Relaxed structures: MgTe

The crystal structure of MgTe was changed from wurtzite to Cmc21, rocksalt, P3121 or zinc blende. The composition was held, and the atoms and the lattice relaxed within each structure's symmetry.

MgTe (P6422), relaxed in PBEsol (VASP):
{"group": "P6_422", "cell": {"a": 4.413, "c": 10.464}, "sites": [["Mg", "3c", 0, 0.5, "1/3"], ["Te", "3d", 0, 0.5, "5/6"]]}
